Computed properties of Pt4Zn3Au (Fmm2)

Pt4Zn3Au was built from PdAg (Pmmn) by replacing Ag by Zn, then replacing Pd by Pt, then replacing 25% of the Zn by Au in an ordered pattern.

How was it computed?
The geometry is from r2SCAN (our DFT code, 500 eV cutoff) under symmetry constraints. Single-point runs followed with LDA (VASP). Values from PBEsol (our DFT code) and the machine-learned potential PET-OMAD-S follow a separate relaxation.

Computing times, on virtual CPUs of a shared AMD EPYC server
Method | k-points | One run
r2SCAN (our DFT code) | 8×8×8 | 2.4 min on 1 CPU
r2SCAN (VASP) | 8×8×8 | not given
PBEsol (our DFT code) | 8×8×8 | 81 s on 1 CPU
LDA (VASP) | 8×8×8 | not given
r2SCAN+SOC (our DFT code) | 8×8×8 | 2.6 min on 2 CPUs
PET-OMAD-S | n/a | under 1 s on 1 CPU
One run is the wall time to compute the 8-atom cell from scratch, at fixed geometry with those k-points, plus any analysis of its bands, orbitals and charges, which differs between methods.

The density of states is a broadened average over interpolated bands, and can be 20% or more from the value at the Fermi level itself.

What does the calculation predict?
Property | r2SCAN | PBEsol | PET-OMAD-S | LDA
Formation energy (eV/atom) | −0.346 | −0.306 | −0.304 | n/a
Volume per atom (Å³) | 14.97 | 14.71 | 14.67 | n/a
Bulk modulus (GPa) | 186 | 198 | 190 | n/a
Density of states within 0.4 eV of E_F (states/eV per atom) | 0.36 | 0.40 | n/a | 0.41
Shear modulus (GPa) | 40 | 43 | 42 | n/a
Debye temperature from elasticity (K) | 213 | 222 | 219 | n/a

It has no band gap in r2SCAN.

What is known of its stability?
At 0 K, PBEsol finds no imaginary vibration at the zone centre. Its r2SCAN energy of mixing from PtZn and PtAu in the Pmmn structure is +5 meV/atom.

Where are the atoms?
The crystal is orthorhombic (Fmm2). Its primitive cell in extended XYZ format, in Å:
8
Lattice="-2.7857 3.9123 0 -2.7857 -3.9123 0 2.7857 0 5.4958" pbc="T T T"
Pt 0 0 0.726
Pt -2.786 0 0.887
Pt -1.393 -1.956 4.733
Pt -1.393 1.956 4.733
Au 0 0 3.416
Zn -2.786 0 3.543
Zn -1.393 -1.956 1.973
Zn -1.393 1.956 1.973